Relaxed structures: Be2Hf2AlSb

Biaxial strain was applied to Be2Hf2AlSb in the (0001) plane. Positive strain is tensile. Indices refer to the conventional cell of the ordered crystal (P-6m2). The atoms and the rest of the lattice relaxed, so that the only stress is the imposed one.

Be2Hf2AlSb (P-6m2), -1.6% biaxial strain in the (0001) plane, relaxed in LDA (GPAW):
{"group": "P-6m2", "cell": {"a": 3.853, "c": 7.165}, "sites": [["Al", "1b", 0, 0, 0.5], ["Be", "1a", 0, 0, 0], ["Be", "1d", "1/3", "2/3", 0.5], ["Hf", "2i", "2/3", "1/3", 0.2611], ["Sb", "1c", "1/3", "2/3", 0]]}

Be2Hf2AlSb (P-6m2), -0.8% biaxial strain in the (0001) plane, relaxed in LDA (GPAW):
{"group": "P-6m2", "cell": {"a": 3.885, "c": 7.118}, "sites": [["Al", "1b", 0, 0, 0.5], ["Be", "1a", 0, 0, 0], ["Be", "1d", "1/3", "2/3", 0.5], ["Hf", "2i", "2/3", "1/3", 0.2607], ["Sb", "1c", "1/3", "2/3", 0]]}

Be2Hf2AlSb (P-6m2), +0.8% biaxial strain in the (0001) plane, relaxed in LDA (GPAW):
{"group": "P-6m2", "cell": {"a": 3.947, "c": 7.014}, "sites": [["Al", "1b", 0, 0, 0.5], ["Be", "1a", 0, 0, 0], ["Be", "1d", "1/3", "2/3", 0.5], ["Hf", "2i", "2/3", "1/3", 0.2597], ["Sb", "1c", "1/3", "2/3", 0]]}

Be2Hf2AlSb (P-6m2), +1.6% biaxial strain in the (0001) plane, relaxed in LDA (GPAW):
{"group": "P-6m2", "cell": {"a": 3.979, "c": 6.958}, "sites": [["Al", "1b", 0, 0, 0.5], ["Be", "1a", 0, 0, 0], ["Be", "1d", "1/3", "2/3", 0.5], ["Hf", "2i", "2/3", "1/3", 0.2594], ["Sb", "1c", "1/3", "2/3", 0]]}

Be2Hf2AlSb (P-6m2), +1.6% biaxial strain in the (0001) plane, other dimensions held, relaxed in LDA (GPAW):
{"group": "P-6m2", "cell": {"a": 3.979, "c": 7.067}, "sites": [["Al", "1b", 0, 0, 0.5], ["Be", "1a", 0, 0, 0], ["Be", "1d", "1/3", "2/3", 0.5], ["Hf", "2i", "2/3", "1/3", 0.2599], ["Sb", "1c", "1/3", "2/3", 0]]}
